Relaxed structures: MnFe4

In MnFe4, one Mn atom in 7 was replaced by Cr, Cu or Zn. All runs used one cell of 35 atoms, in which the atoms and the lattice relaxed.

MnFe4 (R-3m), spin-polarized, relaxed in PBEsol:
{"group": "R-3m", "cell": {"a": 3.932, "c": 12.057}, "sites": [["Fe", "6c", 0, 0, 0.1006], ["Fe", "6c", 0, 0, 0.3002], ["Mn", "3b", 0, 0, 0.5]]}

Cr substituting for Mn in MnFe4 (R-3m), 1 in 7, spin-polarized, relaxed in PBEsol (doubtful):
{"group": "R-3", "cell": {"a": 10.41, "c": 12.069}, "sites": [["Cr", "3b", 0, 0, 0.5], ["Fe", "6c", 0, 0, 0.1002], ["Fe", "6c", 0, 0, 0.2998], ["Fe", "18f", 0.0475, 0.8094, 0.7673], ["Fe", "18f", 0.0477, 0.8092, 0.5662], ["Fe", "18f", 0.0477, 0.8093, 0.3664], ["Fe", "18f", 0.0486, 0.8103, 0.967], ["Mn", "18f", 0.0477, 0.8095, 0.1669]]}

Cr substituting for Mn in MnFe4 (R-3m), 1 in 7, spin-polarized, relaxed in r2SCAN (doubtful):
{"group": "R-3", "cell": {"a": 10.889, "c": 12.547}, "sites": [["Cr", "3b", 0, 0, 0.5], ["Fe", "6c", 0, 0, 0.0969], ["Fe", "6c", 0, 0, 0.2964], ["Fe", "18f", 0.0464, 0.8098, 0.7626], ["Fe", "18f", 0.0478, 0.8087, 0.9622], ["Fe", "18f", 0.0486, 0.8115, 0.5698], ["Fe", "18f", 0.0493, 0.8079, 0.3707], ["Mn", "18f", 0.0466, 0.8081, 0.1673]]}

Cu substituting for Mn in MnFe4 (R-3m), 1 in 7, spin-polarized, relaxed in PBEsol:
{"group": "R-3", "cell": {"a": 10.409, "c": 12.062}, "sites": [["Cu", "3b", 0, 0, 0.5], ["Fe", "6c", 0, 0, 0.0999], ["Fe", "6c", 0, 0, 0.2969], ["Fe", "18f", 0.0475, 0.2364, 0.3673], ["Fe", "18f", 0.0479, 0.2381, 0.7673], ["Fe", "18f", 0.048, 0.242, 0.567], ["Fe", "18f", 0.0484, 0.2378, 0.9671], ["Mn", "18f", 0.0477, 0.2388, 0.1663]]}

Zn substituting for Mn in MnFe4 (R-3m), 1 in 7, spin-polarized, relaxed in PBEsol:
{"group": "R-3", "cell": {"a": 10.42, "c": 12.077}, "sites": [["Fe", "6c", 0, 0, 0.0998], ["Fe", "6c", 0, 0, 0.2955], ["Fe", "18f", 0.0475, 0.2363, 0.3672], ["Fe", "18f", 0.0481, 0.2384, 0.7674], ["Fe", "18f", 0.0482, 0.2434, 0.5673], ["Fe", "18f", 0.0486, 0.2378, 0.967], ["Mn", "18f", 0.0476, 0.2385, 0.1661], ["Zn", "3b", 0, 0, 0.5]]}
